Crystal record: W2RhCo (I4/mmm)

The starting structure is a calculated one from the Alexandria database (agm003176634).

How was it computed?
We optimised the atoms and lattice with plane-wave PBEsol, keeping the symmetry. For comparison we relaxed it with the hybrid HSE06.

Computing times, on virtual CPUs of a shared AMD EPYC server
Method | k-points | One run
PBEsol | 14×14×14 | 39 s on 1 CPU
r2SCAN | 14×14×14 | 40 s on 1 CPU
HSE06 | 11×11×11 | 26 s on 8 CPUs
PBEsol+DMFT (w2dynamics) | 16×16×16 | not given
One run is the wall time to compute the 4-atom cell from scratch, at fixed geometry with those k-points, plus any analysis of its bands, orbitals and charges, which differs between methods. DMFT's k-points and times are for primitive cells, which can have fewer atoms, and one run covers its bands and all the iterations of its loop.

The properties listed below are for a state with no moment on Co. The plasma energy is the unscreened one, from the bands' slopes on the Fermi surface, which was sampled on a fine grid of its own, and not on the k-mesh. It is not the plasmon's energy, which is shifted by transitions between bands. Among metals that have been measured, Drude fits to optical data mostly come within 10% of such values for simple and noble metals. They are up to about 40% lower for transition metals and their compounds, and lower still for strongly correlated ones. The mean over directions is a root mean square. Spin-orbit coupling can matter with W: in tests on metals with 5d elements, it lowered the plasma energy by 5% typically and 17% at most. The product ρλ of resistivity and mean free path follows from the Fermi surface alone, which was sampled on a fine grid of its own, and not on the k-mesh. It assumes one mean free path λ for all electrons, and gives neither ρ nor λ by itself. The smaller it is, the less resistivity a thin film's or wire's surfaces add. As a guide to real films it is rough: among metals that have been measured, fits to resistivity against thickness match it for some, and are larger for most, at times tenfold. The mean over directions is a harmonic one. Spin-orbit coupling can matter with W: in tests on W and Pt, it raised ρλ by 10 to 25%. The resistivity is only the part that phonons cause in a perfect, ordered crystal, by the Boltzmann equation with harmonic phonons and no thermal expansion. In tests, half of 74 compounds measured 1.1 to 2 times r2SCAN's value, or 1.2 to 2.1 times PBEsol's, in part from their defects. A quarter measured more, carbides often several times as much, and a few about a third less than was computed. Spin-orbit coupling is left out, and can matter with W: in tests with Ta, W, Re, Ir and Pt, leaving it out put the resistivity 4 to 36% low. The mean over directions is the inverse of the mean conductivity, and is near a polycrystal's value. HSE06 tends to make a metal's bands too wide and its moments too large, so a GGA is often nearer to measurement.

Where are the atoms?
The crystal is tetragonal, I4/mmm (No. 139), with a = 3.784 Å, c = 7.615 Å. Its sites are Co 2a (0, 0, 0); Rh 2b (0, 0, 1/2); W 4d (0, 1/2, 1/4).

What does the calculation predict?
Volume per atom (Å³): PBEsol gives 13.63, HSE06 gives 13.64
Resistivity from phonons at 300 K (mean over directions), in μΩ cm: PBEsol gives 7.6
Drude plasma energy (mean over directions), in eV: PBEsol gives 6.69
Resistivity times mean free path, ρλ (mean over directions), in 10⁻¹⁶ Ω m²: PBEsol gives 7.74

It has no band gap in PBEsol, and the states at the Fermi level are mainly W d and Co d. It has none in HSE06 either. Dynamical mean-field theory (PBEsol+DMFT in w2dynamics; U = 7.3 eV and J = 0.88 eV on Co d; U = 4.5 eV and J = 0.67 eV on Rh d) describes the paramagnet at 600 K. Such results depend on U and J. The paramagnet is a Fermi liquid. It has a mass enhancement of 1.2 and no large unscreened d moment.

What is known of its stability?
At 0 K, PBEsol finds no imaginary vibration in a supercell of 500 atoms.